Relaxed structures: TiRhAs

In TiRhAs, every Ti atom was replaced by Zr or Hf. Each began in the structure of TiRhAs, and the atoms and the lattice relaxed within its symmetry.

TiRhAs (F-43m), relaxed in mBEEF (VASP):
{"group": "F-43m", "cell": {"a": 5.821}, "sites": [["As", "4b", 0, 0, 0.5], ["Rh", "4c", 0.25, 0.25, 0.25], ["Ti", "4a", 0, 0, 0]]}

ZrRhAs (F-43m), relaxed in LDA (GPAW):
{"group": "F-43m", "cell": {"a": 5.995}, "sites": [["As", "4b", 0, 0, 0.5], ["Rh", "4c", 0.25, 0.25, 0.25], ["Zr", "4a", 0, 0, 0]]}

ZrRhAs (F-43m), relaxed in mBEEF (VASP):
{"group": "F-43m", "cell": {"a": 6.036}, "sites": [["As", "4b", 0, 0, 0.5], ["Rh", "4c", 0.25, 0.25, 0.25], ["Zr", "4a", 0, 0, 0]]}

ZrRhAs (F-43m), relaxed in MS2 (GPAW):
{"group": "F-43m", "cell": {"a": 6.053}, "sites": [["As", "4b", 0, 0, 0.5], ["Rh", "4c", 0.25, 0.25, 0.25], ["Zr", "4a", 0, 0, 0]]}

HfRhAs (F-43m), relaxed in PBEsol (Quantum ESPRESSO):
{"group": "F-43m", "cell": {"a": 6.024}, "sites": [["As", "4b", 0, 0, 0.5], ["Hf", "4a", 0, 0, 0], ["Rh", "4c", 0.25, 0.25, 0.25]]}

HfRhAs (F-43m), relaxed in mBEEF (VASP):
{"group": "F-43m", "cell": {"a": 5.989}, "sites": [["As", "4b", 0, 0, 0.5], ["Hf", "4a", 0, 0, 0], ["Rh", "4c", 0.25, 0.25, 0.25]]}

HfRhAs (F-43m), relaxed in MS2 (GPAW):
{"group": "F-43m", "cell": {"a": 6.02}, "sites": [["As", "4b", 0, 0, 0.5], ["Hf", "4a", 0, 0, 0], ["Rh", "4c", 0.25, 0.25, 0.25]]}

HfRhAs (F-43m), held on the lattice of TiRhAs, relaxed in LDA (GPAW):
{"group": "F-43m", "cell": {"a": 5.788}, "sites": [["As", "4b", 0, 0, 0.5], ["Hf", "4a", 0, 0, 0], ["Rh", "4c", 0.25, 0.25, 0.25]]}

HfRhAs (F-43m), held on the lattice of TiRhAs, relaxed in mBEEF (VASP):
{"group": "F-43m", "cell": {"a": 5.821}, "sites": [["As", "4b", 0, 0, 0.5], ["Hf", "4a", 0, 0, 0], ["Rh", "4c", 0.25, 0.25, 0.25]]}

HfRhAs (F-43m), held on the lattice of TiRhAs, relaxed in MS2 (GPAW):
{"group": "F-43m", "cell": {"a": 5.846}, "sites": [["As", "4b", 0, 0, 0.5], ["Hf", "4a", 0, 0, 0], ["Rh", "4c", 0.25, 0.25, 0.25]]}
